Orthorhombic Rb2P5N from first principles

Rb2P5N was built from RbN3 (I4/mcm) by replacing 83.3% of the N by P in an ordered pattern.

How was it computed?
The geometry is from r2SCAN (our DFT code, 500 eV cutoff) under symmetry constraints. Single-point runs followed with the hybrid HSE06 (our DFT code). Values from PBEsol (our DFT code) and r2SCAN+D3(BJ) (our DFT code) follow a separate relaxation.

Computing times, on virtual CPUs of a shared AMD EPYC server
Method | k-points | One run
r2SCAN (our DFT code) | 5×5×5 | 42 s on 1 CPU
PBEsol (our DFT code) | 5×5×5 | 26 s on 1 CPU
r2SCAN+D3(BJ) (our DFT code) | 5×5×5 | 25 s on 1 CPU
DD-PBE0 (VASP) | 3×3×3 | not given
HSE06 (our DFT code) | 3×3×3 | 33 s on 1 CPU
One run is the wall time to compute the 8-atom cell from scratch, at fixed geometry with those k-points, plus any analysis of its bands, orbitals and charges, which differs between methods. One run of DD-PBE0 (VASP) leaves out the run for its permittivity.

The formation energy's elemental references include orthorhombic P.

Where are the atoms?
Orthorhombic, Fmmm (No. 69), with a = 9.079 Å, b = 10.596 Å, c = 10.688 Å
N 4a (0, 0, 0)
P 4b (0, 0, 1/2), 8i (0, 0, 0.1469), 8h (0, 0.3156, 0)
Rb 8f (1/4, 1/4, 1/4)

Rb has 8 P at 3.57 to 3.66 Å.

What does the calculation predict?
Property | r2SCAN | HSE06 | PBEsol | r2SCAN+D3(BJ)
Band gap (eV) | 0.98 | 1.30 | 0.48 | 0.92
Formation energy (eV/atom) | −0.020 | n/a | 0.093 | −0.003
Volume per atom (Å³) | 32.13 | n/a | 30.35 | 30.80
Harmonic-mean hole mass (m_e) | 0.47 | n/a | n/a | 0.44

In r2SCAN the valence edge is mainly P p; the conduction edge is mainly P p and N p. The hybrid DD-PBE0 in the program VASP disagrees on the band gap, giving 1.73 eV.

What is known of its stability?
At 0 K, r2SCAN finds no imaginary vibration at the zone centre, though PBEsol finds almost no stiffness against one strain.